Relaxed structures: TiTeSe4O12

In TiTeSe4O12, every Te atom was replaced by S, Ge or Sn. Each began in the structure of TiTeSe4O12, and the atoms and the lattice relaxed within its symmetry.

TiSSe4O12 (P-1), unstable to distortion according to a learned potential, relaxed in PBEsol (VASP):
{"group": "P-1", "cell": {"a": 4.758, "b": 6.511, "c": 8.378, "alpha": 90.78, "beta": 93.25, "gamma": 107.53}, "sites": [["O", "2i", 0.0268, 0.7765, 0.8536], ["O", "2i", 0.1546, 0.2429, 0.4566], ["O", "2i", 0.2724, 0.2369, 0.8967], ["O", "2i", 0.2862, 0.6082, 0.6541], ["O", "2i", 0.3123, 0.9564, 0.1448], ["O", "2i", 0.3661, 0.6632, 0.3378], ["S", "1a", 0, 0, 0], ["Se", "2i", 0.1651, 0.8313, 0.6622], ["Se", "2i", 0.3504, 0.6978, 0.1355], ["Ti", "1h", 0.5, 0.5, 0.5]]}

TiGeSe4O12 (P-1), relaxed in PBEsol (VASP):
{"group": "P-1", "cell": {"a": 5.154, "b": 6.946, "c": 7.509, "alpha": 90.07, "beta": 90.95, "gamma": 90.68}, "sites": [["Ge", "1a", 0, 0, 0], ["O", "2i", 0.049, 0.0809, 0.2389], ["O", "2i", 0.1939, 0.3395, 0.4713], ["O", "2i", 0.2052, 0.2142, 0.9203], ["O", "2i", 0.2972, 0.8401, 0.0103], ["O", "2i", 0.2998, 0.7119, 0.6016], ["O", "2i", 0.4504, 0.6051, 0.2614], ["Se", "2i", 0.0145, 0.6792, 0.7113], ["Se", "2i", 0.4864, 0.1639, 0.807], ["Ti", "1h", 0.5, 0.5, 0.5]]}

TiSnSe4O12 (P-1), relaxed in r2SCAN (VASP):
{"group": "P-1", "cell": {"a": 4.796, "b": 6.803, "c": 8.474, "alpha": 90.29, "beta": 91.88, "gamma": 109.44}, "sites": [["O", "2i", 0.0526, 0.7957, 0.8349], ["O", "2i", 0.1436, 0.2517, 0.4621], ["O", "2i", 0.2842, 0.6084, 0.65], ["O", "2i", 0.2922, 0.9228, 0.1495], ["O", "2i", 0.3255, 0.265, 0.9258], ["O", "2i", 0.3851, 0.6569, 0.3368], ["Se", "2i", 0.1804, 0.8255, 0.6455], ["Se", "2i", 0.324, 0.6775, 0.1394], ["Sn", "1a", 0, 0, 0], ["Ti", "1h", 0.5, 0.5, 0.5]]}
